Relaxed structures: Al2AsP

In Al2AsP, one P atom in 8 was replaced by Se or Te. All runs used one cell of 32 atoms, in which the atoms and the lattice relaxed.

Se substituting for P in Al2AsP (P-4m2), 1 in 8, relaxed in PBE (GPAW):
{"group": "I-42m", "cell": {"a": 11.267, "c": 11.248}, "sites": [["Al", "8i", 0.1243, 0.1243, 0.1192], ["Al", "8i", 0.1334, 0.1334, 0.6275], ["Al", "16j", 0.1242, 0.3751, 0.8808], ["As", "16j", 0.0015, 0.251, 0.2493], ["P", "2a", 0, 0, 0], ["P", "4c", 0, 0.5, 0], ["P", "8i", 0.2486, 0.2486, 0.9987], ["Se", "2b", 0, 0, 0.5]]}

Te substituting for P in Al2AsP (P-4m2), 1 in 8, relaxed in PBE (GPAW):
{"group": "I-42m", "cell": {"a": 11.32, "c": 11.298}, "sites": [["Al", "8i", 0.1235, 0.1235, 0.1192], ["Al", "8i", 0.1404, 0.1404, 0.6347], ["Al", "16j", 0.124, 0.3759, 0.3816], ["As", "16j", 0.0018, 0.2529, 0.2474], ["P", "2a", 0, 0, 0], ["P", "4c", 0, 0.5, 0], ["P", "8i", 0.2467, 0.2467, 0.9986], ["Te", "2b", 0, 0, 0.5]]}
